Relaxed structures: SrCaTi2N4

In SrCaTi2N4, every Ca atom was replaced by Mg, Zn or Cd. Each began in the structure of SrCaTi2N4, and the atoms and the lattice relaxed within its symmetry.

SrCaTi2N4 (P4mm), relaxed in HSE06 (VASP):
{"group": "P4mm", "cell": {"a": 3.823, "c": 7.6}, "sites": [["Ca", "1b", 0.5, 0.5, 0.3124], ["N", "1a", 0, 0, 0.3325], ["N", "1b", 0.5, 0.5, 0.9898], ["N", "2c", 0, 0.5, 0.6615], ["Sr", "1a", 0, 0, 0.0006], ["Ti", "1a", 0, 0, 0.5709], ["Ti", "1b", 0.5, 0.5, 0.7497]]}

SrCaTi2N4 (P4mm), relaxed in PBEsol (VASP):
{"group": "P4mm", "cell": {"a": 3.815, "c": 7.556}, "sites": [["Ca", "1b", 0.5, 0.5, 0.3125], ["N", "1a", 0, 0, 0.3304], ["N", "1b", 0.5, 0.5, 0.9922], ["N", "2c", 0, 0.5, 0.6619], ["Sr", "1a", 0, 0, 0.9996], ["Ti", "1a", 0, 0, 0.5716], ["Ti", "1b", 0.5, 0.5, 0.749]]}

SrCaTi2N4 (P4mm), relaxed in r2SCAN-L (VASP):
{"group": "P4mm", "cell": {"a": 3.834, "c": 7.61}, "sites": [["Ca", "1b", 0.5, 0.5, 0.3119], ["N", "1a", 0, 0, 0.3305], ["N", "1b", 0.5, 0.5, 0.9923], ["N", "2c", 0, 0.5, 0.6618], ["Sr", "1a", 0, 0, 0.0002], ["Ti", "1a", 0, 0, 0.5707], ["Ti", "1b", 0.5, 0.5, 0.7497]]}

SrMgTi2N4 (P4mm), unstable to distortion according to a learned potential, relaxed in HSE06 (VASP):
{"group": "P4mm", "cell": {"a": 3.768, "c": 7.516}, "sites": [["Mg", "1b", 0.5, 0.5, 0.2808], ["N", "1a", 0, 0, 0.3277], ["N", "1b", 0.5, 0.5, 0.0028], ["N", "2c", 0, 0.5, 0.6695], ["Sr", "1a", 0, 0, 0.0027], ["Ti", "1a", 0, 0, 0.5697], ["Ti", "1b", 0.5, 0.5, 0.7563]]}

SrMgTi2N4 (P4mm), unstable to distortion according to a learned potential, relaxed in PBEsol (VASP):
{"group": "P4mm", "cell": {"a": 3.764, "c": 7.498}, "sites": [["Mg", "1b", 0.5, 0.5, 0.2834], ["N", "1a", 0, 0, 0.3262], ["N", "1b", 0.5, 0.5, 0.0035], ["N", "2c", 0, 0.5, 0.6694], ["Sr", "1a", 0, 0, 0.0016], ["Ti", "1a", 0, 0, 0.5702], ["Ti", "1b", 0.5, 0.5, 0.7554]]}

SrMgTi2N4 (P4mm), unstable to distortion according to a learned potential, relaxed in r2SCAN-L (VASP):
{"group": "P4mm", "cell": {"a": 3.782, "c": 7.547}, "sites": [["Mg", "1b", 0.5, 0.5, 0.28], ["N", "1a", 0, 0, 0.3265], ["N", "1b", 0.5, 0.5, 0.0043], ["N", "2c", 0, 0.5, 0.6702], ["Sr", "1a", 0, 0, 0.0021], ["Ti", "1a", 0, 0, 0.5695], ["Ti", "1b", 0.5, 0.5, 0.7563]]}

SrZnTi2N4 (P4mm), unstable to distortion according to a learned potential, relaxed in PBEsol (VASP):
{"group": "P4mm", "cell": {"a": 3.752, "c": 7.507}, "sites": [["N", "1a", 0, 0, 0.3257], ["N", "1b", 0.5, 0.5, 0.0062], ["N", "2c", 0, 0.5, 0.6734], ["Sr", "1a", 0, 0, 0.0061], ["Ti", "1a", 0, 0, 0.5704], ["Ti", "1b", 0.5, 0.5, 0.7568], ["Zn", "1b", 0.5, 0.5, 0.267]]}

SrZnTi2N4 (P4mm), unstable to distortion according to a learned potential, relaxed in r2SCAN (VASP):
{"group": "P4mm", "cell": {"a": 3.777, "c": 7.558}, "sites": [["N", "1a", 0, 0, 0.3268], ["N", "1b", 0.5, 0.5, 0.0059], ["N", "2c", 0, 0.5, 0.6736], ["Sr", "1a", 0, 0, 0.0065], ["Ti", "1a", 0, 0, 0.5701], ["Ti", "1b", 0.5, 0.5, 0.7571], ["Zn", "1b", 0.5, 0.5, 0.2654]]}

SrZnTi2N4 (P4mm), unstable to distortion according to a learned potential, relaxed in r2SCAN-L (VASP):
{"group": "P4mm", "cell": {"a": 3.777, "c": 7.557}, "sites": [["N", "1a", 0, 0, 0.3265], ["N", "1b", 0.5, 0.5, 0.0058], ["N", "2c", 0, 0.5, 0.6735], ["Sr", "1a", 0, 0, 0.0065], ["Ti", "1a", 0, 0, 0.5699], ["Ti", "1b", 0.5, 0.5, 0.7567], ["Zn", "1b", 0.5, 0.5, 0.2664]]}

SrCdTi2N4 (P4mm), unstable to distortion according to a learned potential, relaxed in PBEsol (VASP):
{"group": "P4mm", "cell": {"a": 3.763, "c": 7.652}, "sites": [["Cd", "1b", 0.5, 0.5, 0.29], ["N", "1a", 0, 0, 0.3284], ["N", "1b", 0.5, 0.5, 0.9941], ["N", "2c", 0, 0.5, 0.6683], ["Sr", "1a", 0, 0, 0.0067], ["Ti", "1a", 0, 0, 0.5709], ["Ti", "1b", 0.5, 0.5, 0.7524]]}

SrCdTi2N4 (P4mm), unstable to distortion according to a learned potential, relaxed in r2SCAN (VASP):
{"group": "P4mm", "cell": {"a": 3.788, "c": 7.708}, "sites": [["Cd", "1b", 0.5, 0.5, 0.2898], ["N", "1a", 0, 0, 0.3296], ["N", "1b", 0.5, 0.5, 0.9934], ["N", "2c", 0, 0.5, 0.6679], ["Sr", "1a", 0, 0, 0.007], ["Ti", "1a", 0, 0, 0.5707], ["Ti", "1b", 0.5, 0.5, 0.7527]]}

SrCdTi2N4 (P4mm), unstable to distortion according to a learned potential, relaxed in r2SCAN-L (VASP):
{"group": "P4mm", "cell": {"a": 3.79, "c": 7.709}, "sites": [["Cd", "1b", 0.5, 0.5, 0.291], ["N", "1a", 0, 0, 0.3294], ["N", "1b", 0.5, 0.5, 0.9931], ["N", "2c", 0, 0.5, 0.6678], ["Sr", "1a", 0, 0, 0.0069], ["Ti", "1a", 0, 0, 0.5706], ["Ti", "1b", 0.5, 0.5, 0.7524]]}
